Relaxed structures: Mg2Zn3Al

In Mg2Zn3Al, every Mg atom was replaced by Li, Ag or Cd. Each began in the structure of Mg2Zn3Al, and the atoms and the lattice relaxed within its symmetry.

Mg2Zn3Al (R-3m), relaxed in vdW-DF-cx (VASP):
{"group": "R-3m", "cell": {"a": 5.226, "c": 12.813}, "sites": [["Al", "3a", 0, 0, 0], ["Mg", "6c", 0, 0, 0.375], ["Zn", "9d", 0, 0.5, 0.5]]}

Mg2Zn3Al (R-3m), relaxed in N12 (VASP):
{"group": "R-3m", "cell": {"a": 5.213, "c": 12.793}, "sites": [["Al", "3a", 0, 0, 0], ["Mg", "6c", 0, 0, 0.3758], ["Zn", "9d", 0, 0.5, 0.5]]}

Mg2Zn3Al (R-3m), relaxed in r2SCAN+D3(BJ) (GPAW):
{"group": "R-3m", "cell": {"a": 5.168, "c": 12.672}, "sites": [["Al", "3a", 0, 0, 0], ["Mg", "6c", 0, 0, 0.3749], ["Zn", "9d", 0, 0.5, 0.5]]}

Mg2Zn3Al (R-3m), relaxed in HSE06 (our DFT code):
{"group": "R-3m", "cell": {"a": 5.241, "c": 13.098}, "sites": [["Al", "3a", 0, 0, 0], ["Mg", "6c", 0, 0, 0.3761], ["Zn", "9d", 0, 0.5, 0.5]]}

Li2Zn3Al (R-3m), relaxed in PBEsol (our DFT code):
{"group": "R-3m", "cell": {"a": 5.073, "c": 12.596}, "sites": [["Al", "3a", 0, 0, 0], ["Li", "6c", 0, 0, 0.3739], ["Zn", "9d", 0, 0.5, 0.5]]}

Li2Zn3Al (R-3m), relaxed in vdW-DF-cx (VASP):
{"group": "R-3m", "cell": {"a": 5.113, "c": 12.654}, "sites": [["Al", "3a", 0, 0, 0], ["Li", "6c", 0, 0, 0.3739], ["Zn", "9d", 0, 0.5, 0.5]]}

Li2Zn3Al (R-3m), relaxed in N12 (VASP):
{"group": "R-3m", "cell": {"a": 5.069, "c": 12.614}, "sites": [["Al", "3a", 0, 0, 0], ["Li", "6c", 0, 0, 0.3727], ["Zn", "9d", 0, 0.5, 0.5]]}

Li2Zn3Al (R-3m), relaxed in r2SCAN+D3(BJ) (GPAW):
{"group": "R-3m", "cell": {"a": 5.06, "c": 12.523}, "sites": [["Al", "3a", 0, 0, 0], ["Li", "6c", 0, 0, 0.3739], ["Zn", "9d", 0, 0.5, 0.5]]}

Li2Zn3Al (R-3m), relaxed in HSE06 (our DFT code):
{"group": "R-3m", "cell": {"a": 5.19, "c": 12.639}, "sites": [["Al", "3a", 0, 0, 0], ["Li", "6c", 0, 0, 0.3743], ["Zn", "9d", 0, 0.5, 0.5]]}

Ag2Zn3Al (R-3m), relaxed in PBEsol (our DFT code):
{"group": "R-3m", "cell": {"a": 4.942, "c": 12.912}, "sites": [["Ag", "6c", 0, 0, 0.3703], ["Al", "3a", 0, 0, 0], ["Zn", "9d", 0, 0.5, 0.5]]}

Ag2Zn3Al (R-3m), relaxed in vdW-DF-cx (VASP):
{"group": "R-3m", "cell": {"a": 4.96, "c": 12.984}, "sites": [["Ag", "6c", 0, 0, 0.3704], ["Al", "3a", 0, 0, 0], ["Zn", "9d", 0, 0.5, 0.5]]}

Ag2Zn3Al (R-3m), relaxed in N12 (VASP):
{"group": "R-3m", "cell": {"a": 5.057, "c": 12.67}, "sites": [["Ag", "6c", 0, 0, 0.3742], ["Al", "3a", 0, 0, 0], ["Zn", "9d", 0, 0.5, 0.5]]}

Ag2Zn3Al (R-3m), relaxed in r2SCAN+D3(BJ) (GPAW):
{"group": "R-3m", "cell": {"a": 4.966, "c": 12.712}, "sites": [["Ag", "6c", 0, 0, 0.3709], ["Al", "3a", 0, 0, 0], ["Zn", "9d", 0, 0.5, 0.5]]}

Ag2Zn3Al (R-3m), relaxed in HSE06 (our DFT code):
{"group": "R-3m", "cell": {"a": 5.089, "c": 12.838}, "sites": [["Ag", "6c", 0, 0, 0.3704], ["Al", "3a", 0, 0, 0], ["Zn", "9d", 0, 0.5, 0.5]]}

Cd2Zn3Al (R-3m), unstable to distortion according to a learned potential, relaxed in PBEsol (our DFT code):
{"group": "R-3m", "cell": {"a": 4.981, "c": 14.49}, "sites": [["Al", "3a", 0, 0, 0], ["Cd", "6c", 0, 0, 0.3821], ["Zn", "9d", 0, 0.5, 0.5]]}

Cd2Zn3Al (R-3m), unstable to distortion according to a learned potential, relaxed in vdW-DF-cx (VASP):
{"group": "R-3m", "cell": {"a": 5.005, "c": 14.597}, "sites": [["Al", "3a", 0, 0, 0], ["Cd", "6c", 0, 0, 0.3816], ["Zn", "9d", 0, 0.5, 0.5]]}

Cd2Zn3Al (R-3m), unstable to distortion according to a learned potential, relaxed in N12 (VASP):
{"group": "R-3m", "cell": {"a": 5.054, "c": 14.404}, "sites": [["Al", "3a", 0, 0, 0], ["Cd", "6c", 0, 0, 0.381], ["Zn", "9d", 0, 0.5, 0.5]]}

Cd2Zn3Al (R-3m), unstable to distortion according to a learned potential, relaxed in r2SCAN+D3(BJ) (GPAW):
{"group": "R-3m", "cell": {"a": 4.978, "c": 14.307}, "sites": [["Al", "3a", 0, 0, 0], ["Cd", "6c", 0, 0, 0.3813], ["Zn", "9d", 0, 0.5, 0.5]]}

Cd2Zn3Al (R-3m), unstable to distortion according to a learned potential, relaxed in HSE06 (our DFT code):
{"group": "R-3m", "cell": {"a": 5.135, "c": 14.357}, "sites": [["Al", "3a", 0, 0, 0], ["Cd", "6c", 0, 0, 0.3803], ["Zn", "9d", 0, 0.5, 0.5]]}

Cd2Zn3Al (R-3m), held on the lattice of Mg2Zn3Al, relaxed in r2SCAN (our DFT code):
{"group": "R-3m", "cell": {"a": 5.208, "c": 12.771}, "sites": [["Al", "3a", 0, 0, 0], ["Cd", "6c", 0, 0, 0.3751], ["Zn", "9d", 0, 0.5, 0.5]]}

Cd2Zn3Al (R-3m), held on the lattice of Mg2Zn3Al, relaxed in PBEsol (our DFT code):
{"group": "R-3m", "cell": {"a": 5.199, "c": 12.77}, "sites": [["Al", "3a", 0, 0, 0], ["Cd", "6c", 0, 0, 0.3753], ["Zn", "9d", 0, 0.5, 0.5]]}

Cd2Zn3Al (R-3m), held on the lattice of Mg2Zn3Al, relaxed in vdW-DF-cx (VASP):
{"group": "R-3m", "cell": {"a": 5.226, "c": 12.813}, "sites": [["Al", "3a", 0, 0, 0], ["Cd", "6c", 0, 0, 0.3752], ["Zn", "9d", 0, 0.5, 0.5]]}

Cd2Zn3Al (R-3m), held on the lattice of Mg2Zn3Al, relaxed in N12 (VASP):
{"group": "R-3m", "cell": {"a": 5.213, "c": 12.794}, "sites": [["Al", "3a", 0, 0, 0], ["Cd", "6c", 0, 0, 0.3762], ["Zn", "9d", 0, 0.5, 0.5]]}

Cd2Zn3Al (R-3m), held on the lattice of Mg2Zn3Al, relaxed in r2SCAN+D3(BJ) (GPAW):
{"group": "R-3m", "cell": {"a": 5.168, "c": 12.672}, "sites": [["Al", "3a", 0, 0, 0], ["Cd", "6c", 0, 0, 0.3751], ["Zn", "9d", 0, 0.5, 0.5]]}

Cd2Zn3Al (R-3m), held on the lattice of Mg2Zn3Al, relaxed in HSE06 (our DFT code):
{"group": "R-3m", "cell": {"a": 5.241, "c": 13.099}, "sites": [["Al", "3a", 0, 0, 0], ["Cd", "6c", 0, 0, 0.3757], ["Zn", "9d", 0, 0.5, 0.5]]}
